Magnetic moments of Mg6Fe16P7 (Fm-3m)

The starting structure is that of Mg6Ni16As7 (Fm-3m), with Ni replaced by Fe, and As replaced by P.

VASP relaxed the atoms and the lattice in PBE, with PBE PAW potentials (Mg, P, Fe_pv), a 520 eV cutoff, Gaussian smearing of 0.1 eV and 4×4×4 k-points along the computed cell's own vectors. The spins are collinear and spin–orbit coupling is left out, so no moment has an orbital part. An atom's moment is the part within a sphere round it, so the atoms' moments needn't add up to the cell's. In a test, such moments on V to Ni lay typically 0.2 to 0.4 μB from measured ordered moments.

Computing times, on virtual CPUs of a shared Intel Xeon server
Method | k-points | Work | Runs | Total CPU time
PBE (VASP) | 4×4×4 | 1 cell of 29 atoms, relaxed | 3 | 9.1 h
A total includes any relaxation, mostly from another method's geometry, and further runs for band edges, spin states, other properties or references, whose cells and meshes can differ.

The PBE formation energy is against the pure elements, each relaxed by the same method, and has no fitted corrections. In a test on known compounds, such values lay typically 0.05 eV per atom from measured enthalpies, and over 0.18 in one case of ten. It doesn't show whether the crystal is stable against other compounds.

The crystal is cubic (Fm-3m). Its 29-atom cell in fractional coordinates:
a, b, c = 7.902, 7.902, 7.902 Å; α, β, γ = 60°, 60°, 60°
Mg 0.6957 0.6957 0.3043
Mg 0.6957 0.3043 0.3043
Mg 0.3043 0.6957 0.6957
Mg 0.6957 0.3043 0.6957
Mg 0.3043 0.6957 0.3043
Mg 0.3043 0.3043 0.6957
P 0 0 0
P 0 0 0.5
P 0.5 0 0
P 0 0.5 0.5
P 0.5 0.5 0
P 0.5 0 0.5
P 0 0.5 0
Fe 0.3262 0.0214 0.3262
Fe 0.6738 0.6738 0.9786
Fe 0.9786 0.6738 0.6738
Fe 0.6738 0.6738 0.6738
Fe 0.0214 0.3262 0.3262
Fe 0.3262 0.3262 0.3262
Fe 0.3262 0.3262 0.0214
Fe 0.6738 0.9786 0.6738
Fe 0.1156 0.6532 0.1156
Fe 0.8844 0.8844 0.3468
Fe 0.3468 0.8844 0.8844
Fe 0.8844 0.8844 0.8844
Fe 0.6532 0.1156 0.1156
Fe 0.1156 0.1156 0.1156
Fe 0.1156 0.1156 0.6532
Fe 0.8844 0.3468 0.8844

Spin moments in μB, in the same order of atoms:
PBE: 0.00 0.00 0.00 0.00 0.00 0.00 −0.06 0.00 0.00 0.00 0.00 0.00 0.00 −0.49 −0.49 −0.49 −0.49 −0.49 −0.49 −0.49 −0.49 1.39 1.39 1.39 1.39 1.39 1.39 1.39 1.39

Net spin moment of the 29-atom cell: PBE gives 6.81 μB
Formation energy: PBE gives −0.299 eV/atom
Volume: PBE gives 12.03 Å³ per atom

In PBE the state given has antiparallel spins that don't cancel, and no gap or one of under 0.1 eV. Its spins started with sizes of 3 μB on Fe. The crystal was relaxed from a start with parallel spins. No other order was tried, so the true one is left open. The relaxation kept the symmetry of the atoms and their starting spins. Any distortions of under 0.02 Å were then averaged out.